Relaxed structures: KIrSe2

In KIrSe2, every Se atom was replaced by S or Te. Each began in the structure of KIrSe2, and the atoms and the lattice relaxed within its symmetry.

KIrSe2 (P-3m1), relaxed in AM05 (Quantum ESPRESSO):
{"group": "P-3m1", "cell": {"a": 3.856, "c": 7.119}, "sites": [["Ir", "1b", 0, 0, 0.5], ["K", "1a", 0, 0, 0], ["Se", "2d", "1/3", "2/3", 0.3363]]}

KIrSe2 (P-3m1), relaxed in r2SCAN+D3(BJ)-ATM (our DFT code):
{"group": "P-3m1", "cell": {"a": 3.843, "c": 7.148}, "sites": [["Ir", "1b", 0, 0, 0.5], ["K", "1a", 0, 0, 0], ["Se", "2d", "1/3", "2/3", 0.3308]]}

KIrSe2 (P-3m1), relaxed in TM (VASP):
{"group": "P-3m1", "cell": {"a": 3.84, "c": 7.144}, "sites": [["Ir", "1b", 0, 0, 0.5], ["K", "1a", 0, 0, 0], ["Se", "2d", "1/3", "2/3", 0.332]]}

KIrSe2 (P-3m1), relaxed in PBEsol0 (our DFT code):
{"group": "P-3m1", "cell": {"a": 3.81, "c": 7.126}, "sites": [["Ir", "1b", 0, 0, 0.5], ["K", "1a", 0, 0, 0], ["Se", "2d", "1/3", "2/3", 0.3333]]}

KIrSe2 (P-3m1), relaxed in optB88-vdW (SIESTA):
{"group": "P-3m1", "cell": {"a": 3.906, "c": 7.156}, "sites": [["Ir", "1b", 0, 0, 0.5], ["K", "1a", 0, 0, 0], ["Se", "2d", "1/3", "2/3", 0.3263]]}

KIrS2 (P-3m1), relaxed in AM05 (Quantum ESPRESSO):
{"group": "P-3m1", "cell": {"a": 3.677, "c": 6.845}, "sites": [["Ir", "1b", 0, 0, 0.5], ["K", "1a", 0, 0, 0], ["S", "2d", "1/3", "2/3", 0.3391]]}

KIrS2 (P-3m1), relaxed in PBEsol0 (our DFT code):
{"group": "P-3m1", "cell": {"a": 3.643, "c": 6.849}, "sites": [["Ir", "1b", 0, 0, 0.5], ["K", "1a", 0, 0, 0], ["S", "2d", "1/3", "2/3", 0.3362]]}

KIrS2 (P-3m1), relaxed in optB88-vdW (SIESTA):
{"group": "P-3m1", "cell": {"a": 3.71, "c": 6.918}, "sites": [["Ir", "1b", 0, 0, 0.5], ["K", "1a", 0, 0, 0], ["S", "2d", "1/3", "2/3", 0.332]]}

KIrTe2 (P-3m1), relaxed in AM05 (Quantum ESPRESSO):
{"group": "P-3m1", "cell": {"a": 4.123, "c": 7.642}, "sites": [["Ir", "1b", 0, 0, 0.5], ["K", "1a", 0, 0, 0], ["Te", "2d", "1/3", "2/3", 0.3358]]}

KIrTe2 (P-3m1), relaxed in r2SCAN+D3(BJ)-ATM (our DFT code):
{"group": "P-3m1", "cell": {"a": 4.094, "c": 7.652}, "sites": [["Ir", "1b", 0, 0, 0.5], ["K", "1a", 0, 0, 0], ["Te", "2d", "1/3", "2/3", 0.3313]]}

KIrTe2 (P-3m1), relaxed in TM (VASP):
{"group": "P-3m1", "cell": {"a": 4.082, "c": 7.637}, "sites": [["Ir", "1b", 0, 0, 0.5], ["K", "1a", 0, 0, 0], ["Te", "2d", "1/3", "2/3", 0.3333]]}

KIrTe2 (P-3m1), relaxed in PBEsol0 (our DFT code):
{"group": "P-3m1", "cell": {"a": 4.056, "c": 7.647}, "sites": [["Ir", "1b", 0, 0, 0.5], ["K", "1a", 0, 0, 0], ["Te", "2d", "1/3", "2/3", 0.334]]}

KIrTe2 (P-3m1), relaxed in optB88-vdW (SIESTA):
{"group": "P-3m1", "cell": {"a": 4.187, "c": 7.593}, "sites": [["Ir", "1b", 0, 0, 0.5], ["K", "1a", 0, 0, 0], ["Te", "2d", "1/3", "2/3", 0.3269]]}

KIrS2 (P-3m1), held on the lattice of KIrSe2, relaxed in r2SCAN (our DFT code):
{"group": "P-3m1", "cell": {"a": 3.857, "c": 7.195}, "sites": [["Ir", "1b", 0, 0, 0.5], ["K", "1a", 0, 0, 0], ["S", "2d", "1/3", "2/3", 0.3479]]}

KIrS2 (P-3m1), held on the lattice of KIrSe2, relaxed in PBEsol (our DFT code):
{"group": "P-3m1", "cell": {"a": 3.85, "c": 7.087}, "sites": [["Ir", "1b", 0, 0, 0.5], ["K", "1a", 0, 0, 0], ["S", "2d", "1/3", "2/3", 0.3519]]}

KIrS2 (P-3m1), held on the lattice of KIrSe2, relaxed in AM05 (Quantum ESPRESSO):
{"group": "P-3m1", "cell": {"a": 3.856, "c": 7.12}, "sites": [["Ir", "1b", 0, 0, 0.5], ["K", "1a", 0, 0, 0], ["S", "2d", "1/3", "2/3", 0.3537]]}

KIrS2 (P-3m1), held on the lattice of KIrSe2, relaxed in TM (VASP):
{"group": "P-3m1", "cell": {"a": 3.84, "c": 7.145}, "sites": [["Ir", "1b", 0, 0, 0.5], ["K", "1a", 0, 0, 0], ["S", "2d", "1/3", "2/3", 0.3477]]}

KIrS2 (P-3m1), held on the lattice of KIrSe2, relaxed in PBEsol0 (our DFT code):
{"group": "P-3m1", "cell": {"a": 3.811, "c": 7.126}, "sites": [["Ir", "1b", 0, 0, 0.5], ["K", "1a", 0, 0, 0], ["S", "2d", "1/3", "2/3", 0.3495]]}

KIrS2 (P-3m1), held on the lattice of KIrSe2, relaxed in HSE06 (VASP):
{"group": "P-3m1", "cell": {"a": 3.846, "c": 7.224}, "sites": [["Ir", "1b", 0, 0, 0.5], ["K", "1a", 0, 0, 0], ["S", "2d", "1/3", "2/3", 0.3497]]}

KIrS2 (P-3m1), held on the lattice of KIrSe2, relaxed in optB88-vdW (SIESTA):
{"group": "P-3m1", "cell": {"a": 3.906, "c": 7.156}, "sites": [["Ir", "1b", 0, 0, 0.5], ["K", "1a", 0, 0, 0], ["S", "2d", "1/3", "2/3", 0.3449]]}
